Relaxed structures: Pb2SnSe2Te

In Pb2SnSe2Te, every Sn atom was replaced by Ge or Cd. Each began in the structure of Pb2SnSe2Te, and the atoms and the lattice relaxed within its symmetry.

Pb2SnSe2Te (P3m1), relaxed in HSE06 (our DFT code):
{"group": "P3m1", "cell": {"a": 4.407, "c": 10.796}, "sites": [["Pb", "1b", "1/3", "2/3", 0.3428], ["Pb", "1c", "2/3", "1/3", 0.6679], ["Se", "1a", 0, 0, 0.5086], ["Se", "1b", "1/3", "2/3", 0.8356], ["Sn", "1a", 0, 0, 0.9841], ["Te", "1c", "2/3", "1/3", 0.161]]}

Pb2SnSe2Te (P3m1), relaxed in BEEF-vdW (VASP):
{"group": "P3m1", "cell": {"a": 4.485, "c": 11.017}, "sites": [["Pb", "1b", "1/3", "2/3", 0.3428], ["Pb", "1c", "2/3", "1/3", 0.6677], ["Se", "1a", 0, 0, 0.5086], ["Se", "1b", "1/3", "2/3", 0.8347], ["Sn", "1a", 0, 0, 0.9846], ["Te", "1c", "2/3", "1/3", 0.1616]]}

Pb2SnSe2Te (P3m1), relaxed in LDA (Quantum ESPRESSO):
{"group": "P3m1", "cell": {"a": 4.306, "c": 10.577}, "sites": [["Pb", "1b", "1/3", "2/3", 0.3419], ["Pb", "1c", "2/3", "1/3", 0.6671], ["Se", "1a", 0, 0, 0.5106], ["Se", "1b", "1/3", "2/3", 0.8363], ["Sn", "1a", 0, 0, 0.9826], ["Te", "1c", "2/3", "1/3", 0.1616]]}

Pb2SnSe2Te (P3m1), relaxed in CAM-B3LYP (our DFT code) (doubtful: it relaxed to a cell whose proportions differ from the given one's by over 8%):
{"group": "P3m1", "cell": {"a": 4.409, "c": 11.818}, "sites": [["Pb", "1b", "1/3", "2/3", 0.3638], ["Pb", "1c", "2/3", "1/3", 0.6889], ["Se", "1a", 0, 0, 0.4853], ["Se", "1b", "1/3", "2/3", 0.8112], ["Sn", "1a", 0, 0, 0.0063], ["Te", "1c", "2/3", "1/3", 0.1445]]}

Pb2GeSe2Te (P3m1), relaxed in HSE06 (our DFT code):
{"group": "P3m1", "cell": {"a": 4.292, "c": 10.898}, "sites": [["Ge", "1a", 0, 0, 0.9971], ["Pb", "1b", "1/3", "2/3", 0.3496], ["Pb", "1c", "2/3", "1/3", 0.6895], ["Se", "1a", 0, 0, 0.4945], ["Se", "1b", "1/3", "2/3", 0.8354], ["Te", "1c", "2/3", "1/3", 0.134]]}

Pb2GeSe2Te (P3m1), relaxed in PBEsol (our DFT code):
{"group": "P3m1", "cell": {"a": 4.252, "c": 10.624}, "sites": [["Ge", "1a", 0, 0, 0.993], ["Pb", "1b", "1/3", "2/3", 0.3451], ["Pb", "1c", "2/3", "1/3", 0.6854], ["Se", "1a", 0, 0, 0.4995], ["Se", "1b", "1/3", "2/3", 0.8403], ["Te", "1c", "2/3", "1/3", 0.1367]]}

Pb2GeSe2Te (P3m1), relaxed in r2SCAN (our DFT code):
{"group": "P3m1", "cell": {"a": 4.297, "c": 11.013}, "sites": [["Ge", "1a", 0, 0, 0.9995], ["Pb", "1b", "1/3", "2/3", 0.3514], ["Pb", "1c", "2/3", "1/3", 0.6909], ["Se", "1a", 0, 0, 0.4928], ["Se", "1b", "1/3", "2/3", 0.8325], ["Te", "1c", "2/3", "1/3", 0.1329]]}

Pb2GeSe2Te (P3m1), relaxed in LDA (Quantum ESPRESSO):
{"group": "P3m1", "cell": {"a": 4.211, "c": 10.506}, "sites": [["Ge", "1a", 0, 0, 0.9927], ["Pb", "1b", "1/3", "2/3", 0.3447], ["Pb", "1c", "2/3", "1/3", 0.6846], ["Se", "1a", 0, 0, 0.5], ["Se", "1b", "1/3", "2/3", 0.8402], ["Te", "1c", "2/3", "1/3", 0.1378]]}

Pb2GeSe2Te (P3m1), relaxed in CAM-B3LYP (our DFT code) (doubtful: it relaxed to a cell whose proportions differ from the given one's by over 8%):
{"group": "P3m1", "cell": {"a": 4.298, "c": 11.885}, "sites": [["Ge", "1a", 0, 0, 0.0083], ["Pb", "1b", "1/3", "2/3", 0.3601], ["Pb", "1c", "2/3", "1/3", 0.6979], ["Se", "1a", 0, 0, 0.4837], ["Se", "1b", "1/3", "2/3", 0.8219], ["Te", "1c", "2/3", "1/3", 0.1281]]}

Pb2CdSe2Te (P3m1), relaxed in PBEsol (our DFT code):
{"group": "P3m1", "cell": {"a": 4.295, "c": 10.452}, "sites": [["Cd", "1a", 0, 0, 0.9858], ["Pb", "1b", "1/3", "2/3", 0.339], ["Pb", "1c", "2/3", "1/3", 0.6744], ["Se", "1a", 0, 0, 0.507], ["Se", "1b", "1/3", "2/3", 0.8476], ["Te", "1c", "2/3", "1/3", 0.1462]]}

Pb2CdSe2Te (P3m1), relaxed in r2SCAN (our DFT code):
{"group": "P3m1", "cell": {"a": 4.343, "c": 10.621}, "sites": [["Cd", "1a", 0, 0, 0.9856], ["Pb", "1b", "1/3", "2/3", 0.3384], ["Pb", "1c", "2/3", "1/3", 0.6737], ["Se", "1a", 0, 0, 0.5076], ["Se", "1b", "1/3", "2/3", 0.8472], ["Te", "1c", "2/3", "1/3", 0.1476]]}

Pb2CdSe2Te (P3m1), relaxed in BEEF-vdW (VASP):
{"group": "P3m1", "cell": {"a": 4.418, "c": 10.787}, "sites": [["Cd", "1a", 0, 0, 0.9872], ["Pb", "1b", "1/3", "2/3", 0.3391], ["Pb", "1c", "2/3", "1/3", 0.674], ["Se", "1a", 0, 0, 0.5066], ["Se", "1b", "1/3", "2/3", 0.8456], ["Te", "1c", "2/3", "1/3", 0.1474]]}

Pb2CdSe2Te (P3m1), relaxed in LDA (Quantum ESPRESSO):
{"group": "P3m1", "cell": {"a": 4.247, "c": 10.329}, "sites": [["Cd", "1a", 0, 0, 0.985], ["Pb", "1b", "1/3", "2/3", 0.3388], ["Pb", "1c", "2/3", "1/3", 0.6742], ["Se", "1a", 0, 0, 0.5075], ["Se", "1b", "1/3", "2/3", 0.8479], ["Te", "1c", "2/3", "1/3", 0.1467]]}

Pb2CdSe2Te (P3m1), relaxed in CAM-B3LYP (our DFT code):
{"group": "P3m1", "cell": {"a": 4.373, "c": 10.697}, "sites": [["Cd", "1a", 0, 0, 0.9887], ["Pb", "1b", "1/3", "2/3", 0.3387], ["Pb", "1c", "2/3", "1/3", 0.6754], ["Se", "1a", 0, 0, 0.5056], ["Se", "1b", "1/3", "2/3", 0.8462], ["Te", "1c", "2/3", "1/3", 0.1453]]}

Pb2GeSe2Te (P3m1), held on the lattice of Pb2SnSe2Te, relaxed in HSE06 (our DFT code):
{"group": "P3m1", "cell": {"a": 4.407, "c": 10.817}, "sites": [["Ge", "1a", 0, 0, 0.9991], ["Pb", "1b", "1/3", "2/3", 0.3518], ["Pb", "1c", "2/3", "1/3", 0.6912], ["Se", "1a", 0, 0, 0.4924], ["Se", "1b", "1/3", "2/3", 0.8325], ["Te", "1c", "2/3", "1/3", 0.133]]}

Pb2GeSe2Te (P3m1), held on the lattice of Pb2SnSe2Te, relaxed in PBEsol (our DFT code):
{"group": "P3m1", "cell": {"a": 4.354, "c": 10.698}, "sites": [["Ge", "1a", 0, 0, 0.9961], ["Pb", "1b", "1/3", "2/3", 0.3488], ["Pb", "1c", "2/3", "1/3", 0.6885], ["Se", "1a", 0, 0, 0.496], ["Se", "1b", "1/3", "2/3", 0.836], ["Te", "1c", "2/3", "1/3", 0.1347]]}

Pb2GeSe2Te (P3m1), held on the lattice of Pb2SnSe2Te, relaxed in r2SCAN (our DFT code):
{"group": "P3m1", "cell": {"a": 4.409, "c": 10.895}, "sites": [["Ge", "1a", 0, 0, 0.0011], ["Pb", "1b", "1/3", "2/3", 0.3532], ["Pb", "1c", "2/3", "1/3", 0.692], ["Se", "1a", 0, 0, 0.4913], ["Se", "1b", "1/3", "2/3", 0.8299], ["Te", "1c", "2/3", "1/3", 0.1324]]}

Pb2GeSe2Te (P3m1), held on the lattice of Pb2SnSe2Te, relaxed in LDA (Quantum ESPRESSO):
{"group": "P3m1", "cell": {"a": 4.307, "c": 10.579}, "sites": [["Ge", "1a", 0, 0, 0.9955], ["Pb", "1b", "1/3", "2/3", 0.3484], ["Pb", "1c", "2/3", "1/3", 0.6874], ["Se", "1a", 0, 0, 0.4968], ["Se", "1b", "1/3", "2/3", 0.8361], ["Te", "1c", "2/3", "1/3", 0.1358]]}

Pb2GeSe2Te (P3m1), held on the lattice of Pb2SnSe2Te, relaxed in CAM-B3LYP (our DFT code) (doubtful: it relaxed to a cell whose proportions differ from the given one's by over 8%):
{"group": "P3m1", "cell": {"a": 4.41, "c": 11.808}, "sites": [["Ge", "1a", 0, 0, 0.01], ["Pb", "1b", "1/3", "2/3", 0.362], ["Pb", "1c", "2/3", "1/3", 0.6991], ["Se", "1a", 0, 0, 0.482], ["Se", "1b", "1/3", "2/3", 0.8195], ["Te", "1c", "2/3", "1/3", 0.1273]]}
